Relaxed structures: MnO

One point defect at a time was put into MnO: O vacancy; Mn vacancy; Li interstitial. The perfect cell has 28 atoms. Its lattice was held, and the atoms relaxed.

A neutral Li interstitial in MnO (R-3m), 28-atom cell, spin-polarized, relaxed in PBE (VASP):
{"group": "R3", "cell": {"a": 8.423, "c": 14.909}, "sites": [["Li", "3a", 0, 0, 0.9847], ["Mn", "3a", 0, 0, 0.3552], ["Mn", "3a", 0, 0, 0.8278], ["Mn", "9b", 0.0418, 0.4458, 0.7029], ["Mn", "9b", 0.0584, 0.2461, 0.5316], ["Mn", "9b", 0.123, 0.695, 0.35], ["Mn", "9b", 0.1445, 0.7151, 0.8552], ["O", "3a", 0, 0, 0.1088], ["O", "3a", 0, 0, 0.61], ["O", "9b", 0.0504, 0.243, 0.772], ["O", "9b", 0.053, 0.2442, 0.2698], ["O", "9b", 0.1297, 0.6924, 0.1106], ["O", "9b", 0.1408, 0.6957, 0.6064]]}
